AuVTe2 (P-3m1)

AuVTe2 was built from AuCrSe2 (P-3m1; itself made from MnSe by substitution) by replacing Se by Te, then replacing Cr by V.

Method
GPAW relaxed the cell in PBE, with GPAW's PBE PAW data sets, plane waves to 550 eV, Gaussian smearing of 0.1 eV. That geometry also served for LDA (Quantum ESPRESSO). A copy was also relaxed with the machine-learned potential PET-OMat-S.

Computing times, on virtual CPUs of a shared server
Method | k-points | One run
PBE (GPAW) | 9×9×3 | 1.7 min on 6 CPUs
LDA (Quantum ESPRESSO) | 9×9×3 | not given
PET-OMat-S | n/a | under 1 s on 1 CPU
One run is the wall time to compute the 8-atom cell from scratch, at fixed geometry with those k-points, plus any analysis of its bands, orbitals and charges, which differs between methods.

A machine-learned potential finds that this structure, once disturbed, distorts and gains at least 11 meV per atom. The density of states is a broadened average over interpolated bands, and can be 20% or more from the value at the Fermi level itself. Bulk AuVTe2 was computed with one antiparallel order, which can lower its symmetry. At its relaxed geometry under PBE, the parallel order ends about 25 meV per magnetic atom lower, so the moment, gap and stability given are not the ground state's.

Structure
data_AuVTe2
_symmetry_space_group_name_H-M 'P-3m1'
_symmetry_Int_Tables_number 164
_cell_length_a 4.316
_cell_length_b 4.316
_cell_length_c 5.931
_cell_angle_alpha 90
_cell_angle_beta 90
_cell_angle_gamma 120
loop_
_atom_site_label
_atom_site_fract_x
_atom_site_fract_y
_atom_site_fract_z
V1 0 0 0
Te1 0.6667 0.3333 0.2208
Au1 0 0 0.5

Properties
Property | Method and value
Formation energy (eV/atom) | PBE gives −0.098, PET-OMat-S gives −0.119
Volume per atom (Å³) | PBE gives 23.92, PET-OMat-S gives 23.67
Density of states within 0.4 eV of E_F (states/eV per atom) | PBE gives 0.76, LDA gives 0.89

It has no band gap in PBE, and the states at the Fermi level are mainly V d and Te p.

Stability
At 0 K, PET-OMat-S finds almost no stiffness against one strain.